Relaxed structures: Fe2S3

The crystal structure of Fe2S3 was changed from C2/m to P-31c or P21/m. The composition was held, and the atoms and the lattice relaxed within each structure's symmetry.

Fe2S3 (C2/m), spin-polarized, unstable to distortion according to a learned potential, relaxed in PBEsol (our DFT code):
{"group": "C2/m", "cell": {"a": 5.708, "b": 9.707, "c": 5.606, "beta": 110.9}, "sites": [["Fe", "2a", 0, 0, 0], ["Fe", "2d", 0, 0.5, 0.5], ["Fe", "4g", 0, 0.3632, 0], ["S", "4i", 0.2336, 0, 0.7412], ["S", "8j", 0.2459, 0.1685, 0.2201]]}

Fe2S3 (C2/m), spin-polarized, unstable to distortion according to a learned potential, relaxed in r2SCAN (VASP) (doubtful):
{"group": "C2/m", "cell": {"a": 5.919, "b": 10.013, "c": 6.048, "beta": 111.08}, "sites": [["Fe", "2a", 0, 0, 0], ["Fe", "2d", 0, 0.5, 0.5], ["Fe", "4g", 0, 0.3455, 0], ["S", "4i", 0.2321, 0.5, 0.249], ["S", "8j", 0.2493, 0.3353, 0.7843]]}

Fe2S3 (P-31c), spin-polarized, unstable to distortion according to a learned potential, relaxed in r2SCAN (VASP) (doubtful):
{"group": "P-31c", "cell": {"a": 5.761, "c": 10.233}, "sites": [["Fe", "2b", 0, 0, 0], ["Fe", "2c", "1/3", "2/3", 0.25], ["Fe", "4f", "1/3", "2/3", 0.5218], ["S", "12i", 0.0162, 0.3428, 0.1195]]}

Fe2S3 (P-31c), spin-polarized, unstable to distortion according to a learned potential, relaxed in HSE06 (our DFT code):
{"group": "P-31c", "cell": {"a": 5.82, "c": 10.373}, "sites": [["Fe", "2b", 0, 0, 0], ["Fe", "2c", "1/3", "2/3", 0.25], ["Fe", "4f", "1/3", "2/3", 0.5205], ["S", "12i", 0.0217, 0.3469, 0.116]]}

Fe2S3 (P21/m), spin-polarized, relaxed in HSE06 (our DFT code) (doubtful):
{"group": "P2_1/m", "cell": {"a": 5.909, "b": 3.31, "c": 8.196, "beta": 103.65}, "sites": [["Fe", "2e", 0.1359, 0.75, 0.1645], ["Fe", "2e", 0.2722, 0.75, 0.5211], ["S", "2e", 0.0387, 0.25, 0.3496], ["S", "2e", 0.2227, 0.25, 0.0038], ["S", "2e", 0.4877, 0.25, 0.6592]]}
